Relaxed structures: Sr2CoNbO6

In Sr2CoNbO6, every Sr atom was replaced by Ba or Pb. Each began in the structure of Sr2CoNbO6, and the atoms and the lattice relaxed within its symmetry.

Ba2CoNbO6 (Fm-3m), relaxed in HSE06 (VASP):
{"group": "Fm-3m", "cell": {"a": 7.92}, "sites": [["Ba", "8c", 0.25, 0.25, 0.25], ["Co", "4a", 0, 0, 0], ["Nb", "4b", 0, 0, 0.5], ["O", "24e", 0, 0, 0.2488]]}

Ba2CoNbO6 (Fm-3m), relaxed in PBEsol (VASP):
{"group": "Fm-3m", "cell": {"a": 7.884}, "sites": [["Ba", "8c", 0.25, 0.25, 0.25], ["Co", "4a", 0, 0, 0], ["Nb", "4b", 0, 0, 0.5], ["O", "24e", 0, 0, 0.2469]]}

Ba2CoNbO6 (Fm-3m), relaxed in r2SCAN (VASP):
{"group": "Fm-3m", "cell": {"a": 7.953}, "sites": [["Ba", "8c", 0.25, 0.25, 0.25], ["Co", "4a", 0, 0, 0], ["Nb", "4b", 0, 0, 0.5], ["O", "24e", 0, 0, 0.2481]]}

Pb2CoNbO6 (Fm-3m), relaxed in HSE06 (VASP):
{"group": "Fm-3m", "cell": {"a": 7.8}, "sites": [["Co", "4a", 0, 0, 0], ["Nb", "4b", 0, 0, 0.5], ["O", "24e", 0, 0, 0.2467], ["Pb", "8c", 0.25, 0.25, 0.25]]}

Pb2CoNbO6 (Fm-3m), relaxed in PBEsol (VASP):
{"group": "Fm-3m", "cell": {"a": 7.773}, "sites": [["Co", "4a", 0, 0, 0], ["Nb", "4b", 0, 0, 0.5], ["O", "24e", 0, 0, 0.2447], ["Pb", "8c", 0.25, 0.25, 0.25]]}

Pb2CoNbO6 (Fm-3m), relaxed in r2SCAN (VASP):
{"group": "Fm-3m", "cell": {"a": 7.825}, "sites": [["Co", "4a", 0, 0, 0], ["Nb", "4b", 0, 0, 0.5], ["O", "24e", 0, 0, 0.2459], ["Pb", "8c", 0.25, 0.25, 0.25]]}

Ba2CoNbO6 (Fm-3m), held on the lattice of Sr2CoNbO6, relaxed in HSE06 (VASP):
{"group": "Fm-3m", "cell": {"a": 7.746}, "sites": [["Ba", "8c", 0.25, 0.25, 0.25], ["Co", "4a", 0, 0, 0], ["Nb", "4b", 0, 0, 0.5], ["O", "24e", 0, 0, 0.247]]}

Ba2CoNbO6 (Fm-3m), held on the lattice of Sr2CoNbO6, relaxed in PBEsol (VASP):
{"group": "Fm-3m", "cell": {"a": 7.719}, "sites": [["Ba", "8c", 0.25, 0.25, 0.25], ["Co", "4a", 0, 0, 0], ["Nb", "4b", 0, 0, 0.5], ["O", "24e", 0, 0, 0.2453]]}

Ba2CoNbO6 (Fm-3m), held on the lattice of Sr2CoNbO6, relaxed in r2SCAN (VASP):
{"group": "Fm-3m", "cell": {"a": 7.77}, "sites": [["Ba", "8c", 0.25, 0.25, 0.25], ["Co", "4a", 0, 0, 0], ["Nb", "4b", 0, 0, 0.5], ["O", "24e", 0, 0, 0.2463]]}
